Relaxed structures: AgInTe2

In AgInTe2, every In atom was replaced by Al or Ga. Each began in the structure of AgInTe2, and the atoms and the lattice relaxed within its symmetry.

AgGaTe2 (I-42d), held on the lattice of AgInTe2, relaxed in PBEsol (VASP):
{"group": "I-42d", "cell": {"a": 6.431, "c": 12.768}, "sites": [["Ag", "4a", 0, 0, 0], ["Ga", "4b", 0, 0, 0.5], ["Te", "8d", 0.2358, 0.25, 0.625]]}

AgGaTe2 (I-42d), held on the lattice of AgInTe2, relaxed in PBE (Quantum ESPRESSO):
{"group": "I-42d", "cell": {"a": 6.561, "c": 12.965}, "sites": [["Ag", "4a", 0, 0, 0], ["Ga", "4b", 0, 0, 0.5], ["Te", "8d", 0.2318, 0.25, 0.625]]}
